Tetragonal Zn2SnSe4 from first principles

The starting structure is a calculated one, made by putting other elements into a structure from the Materials Project or the Crystallography Open Database and relaxing it with the learned potential PET-OMat.

The geometry is from HSE06 (our DFT code, 420 eV cutoff) under symmetry constraints. Single-point runs followed with G0W0@HSE06 (VASP) and PBEsol+U (VASP; U = 7.5 eV on Zn d). Values from r2SCAN (our DFT code) follow a separate relaxation.

Computing times, on virtual CPUs of a shared AMD EPYC server
Method | k-points | One run
HSE06 (our DFT code) | 4×4×4 | 67 s on 2 CPUs
r2SCAN (our DFT code) | 7×7×7 | 90 s on 1 CPU
PBEsol+U (VASP) | 7×7×7 | not given
r2SCAN+D3(BJ) (our DFT code) | 7×7×7 | 53 s on 1 CPU
M06-SX (VASP) | 3×3×3 | not given
G0W0@HSE06 (VASP) | 3×3×3 | not given
evGW0@PBEsol (VASP) | 3×3×3 | not given
One run is the wall time to compute the 7-atom cell from scratch, at fixed geometry with those k-points, plus any analysis of its bands, orbitals and charges, which differs between methods. Semilocal runs correct the energies, forces and stresses of HSE06 (our DFT code) and M06-SX (VASP) for a coarse k-mesh, and a single run's time leaves them out.

The G0W0@HSE06 gap is rough, as its basis and k-mesh aren't fully converged.

data_Zn2SnSe4
_symmetry_space_group_name_H-M 'I-42m'
_symmetry_Int_Tables_number 121
_cell_length_a 5.729
_cell_length_b 5.729
_cell_length_c 11.196
_cell_angle_alpha 90
_cell_angle_beta 90
_cell_angle_gamma 90
loop_
_atom_site_label
_atom_site_fract_x
_atom_site_fract_y
_atom_site_fract_z
Zn1 0 0.5 0.25
Se1 0.2645 0.2645 0.1226
Sn1 0 0 0

Zn has 4 Se at 2.48 Å; Sn has 4 Se at 2.54 Å.

Band gap (eV): HSE06 gives 2.06, G0W0@HSE06 gives 2.53, r2SCAN gives 1.49, PBEsol+U gives 1.19
Formation energy (eV/atom): HSE06 gives −0.653, r2SCAN gives −0.649
Volume per atom (Å³): HSE06 gives 26.25, r2SCAN gives 25.82
Harmonic-mean electron mass (m_e): r2SCAN gives 0.181, PBEsol+U gives 0.145
Harmonic-mean hole mass (m_e): r2SCAN gives 0.39, PBEsol+U gives 0.34

In HSE06 the gap is direct. The self-consistent evGW0@PBEsol in the program VASP gives a band gap of 2.18 eV. SG4 in the program VASP disagrees on the formation energy, giving −0.483 eV/atom.

At 0 K, HSE06 finds no imaginary vibration at the zone centre.